Cs4ZnAs2 (R-3m)

The starting structure is a calculated one from the Open Quantum Materials Database.

Method
Our DFT code relaxed the cell in HSE06, with our DFT code's soft PAW datasets, plane waves to 420 eV, Gaussian smearing of 0.02 eV. That geometry also served for r2SCAN+SOC (our DFT code). A copy was also relaxed with r2SCAN (our DFT code).

Computing times, on virtual CPUs of a shared AMD EPYC server
Method | k-points | One run
HSE06 (our DFT code) | 5×5×5 | 47 s on 6 CPUs
HSE06 (VASP) | 3×3×3 | not given
r2SCAN (our DFT code) | 5×5×5 | 62 s on 1 CPU
r2SCAN+SOC (our DFT code) | 5×5×5 | 53 s on 2 CPUs
HISS+SOC (our DFT code) | 3×3×3 | 1.9 min on 4 CPUs
One run is the wall time to compute the 7-atom cell from scratch, at fixed geometry with those k-points, plus any analysis of its bands, orbitals and charges, which differs between methods. Semilocal runs correct the energies, forces and stresses of HSE06 (VASP) and HISS+SOC (our DFT code) for a coarse k-mesh, and a single run's time leaves them out.

Structure
The crystal is trigonal (R-3m). Its primitive cell in extended XYZ format, in Å:
7
Lattice="3.1547 5.4642 0 -3.1547 5.4642 0 0 -3.6428 9.4734" pbc="T T T"
Zn 0 0 0
As 0 0 2.312
As 0 7.286 7.162
Cs 0 0 5.921
Cs 0 7.286 3.552
Cs 0 3.643 1.262
Cs 0 3.643 8.211

Properties
Property | Method and value
Band gap (eV) | HSE06 gives 1.24, r2SCAN gives 1.03, r2SCAN+SOC gives 0.96
Formation energy (eV/atom) | HSE06 gives −0.502, r2SCAN gives −0.598
Volume per atom (Å³) | HSE06 gives 46.66, r2SCAN gives 45.93
Harmonic-mean electron mass (m_e) | r2SCAN gives 0.294, r2SCAN+SOC gives 0.291
Harmonic-mean hole mass (m_e) | r2SCAN gives 1.28, r2SCAN+SOC gives 1.34

In HSE06 the gap is indirect; the conduction edge is mainly As s and Cs s. vdW-DF3-opt1 typically makes a semiconductor's gap 1.2 eV too narrow. VdW-DF3-opt1 in the program Quantum ESPRESSO disagrees on the band gap, giving 0.49 eV. Local-orbital optB88-vdW in the program SIESTA disagrees on the band gap, giving 0.58 eV.

Stability
At 0 K, PBEsol in our DFT code finds no imaginary vibration at the zone centre, though the machine-learned potential PET-OMat-S finds it unstable against strain.